Relaxed structures: SnSb2Se2Te2

Sheets with different numbers of (0001) layers were taken from layered SnSb2Se2Te2, stacked as in the bulk. Indices refer to the conventional cell of the ordered crystal (R3m). Each sheet stands free in vacuum, and its atoms and in-plane lattice relaxed.

SnSb2Se2Te2 (R3m), relaxed in LDA (CP2K):
{"group": "R3m", "cell": {"a": 4.173, "c": 39.59}, "sites": [["Sb", "3a", 0, 0, 0.5746], ["Sb", "3a", 0, 0, 0.9969], ["Se", "3a", 0, 0, 0.135], ["Se", "3a", 0, 0, 0.2873], ["Sn", "3a", 0, 0, 0.4332], ["Te", "3a", 0, 0, 0.7083], ["Te", "3a", 0, 0, 0.8647]]}

A sheet of SnSb2Se2Te2 (R3m), 1 layer, relaxed in rev-vdW-DF2 (Quantum ESPRESSO):
7
Lattice="4.1898 0 0 -2.0949 3.6285 0 0 0 23.9633" pbc="T T F"
Se 0 0 6.44
Sn 2.095 1.21 7.833
Te 0 2.419 10.356
Sb 0 0 12.138
Se 2.095 1.21 13.949
Sb 0 2.419 15.769
Te 0 0 17.523

A sheet of SnSb2Se2Te2 (R3m), 1 layer, relaxed in LDA (CP2K):
7
Lattice="4.1329 0 0 -2.0664 3.5792 0 0 0 23.9633" pbc="T T F"
Se 0 0 6.614
Sn 2.066 1.193 7.973
Te 0 2.386 10.347
Sb 0 0 12.114
Se 2.066 1.193 13.891
Sb 0 2.386 15.667
Te 0 0 17.403

A sheet of SnSb2Se2Te2 (R3m), 2 layers, relaxed in rev-vdW-DF2 (Quantum ESPRESSO):
14
Lattice="4.2059 0 0 -2.1029 3.6424 0 0 0 37.5279" pbc="T T F"
Se 0 0 6.367
Sn 2.103 1.214 7.751
Te 0 2.428 10.249
Sb 0 0 12.022
Se 2.103 1.214 13.815
Sb 0 2.428 15.64
Te 0 0 17.39
Se 2.103 1.214 20.145
Sn 0 2.428 21.554
Te 0 0 24.036
Sb 2.103 1.214 25.815
Se 0 2.428 27.6
Sb 0 0 29.424
Te 2.103 1.214 31.162

A sheet of SnSb2Se2Te2 (R3m), 2 layers, relaxed in LDA (CP2K):
14
Lattice="4.1529 0 0 -2.0764 3.5965 0 0 0 37.5279" pbc="T T F"
Se 0 0 6.77
Sn 2.076 1.199 8.118
Te 0 2.398 10.472
Sb 0 0 12.228
Se 2.076 1.199 13.986
Sb 0 2.398 15.767
Te 0 0 17.501
Se 2.076 1.199 20.078
Sn 0 2.398 21.46
Te 0 0 23.802
Sb 2.076 1.199 25.568
Se 0 2.398 27.314
Sb 0 0 29.093
Te 2.076 1.199 30.811
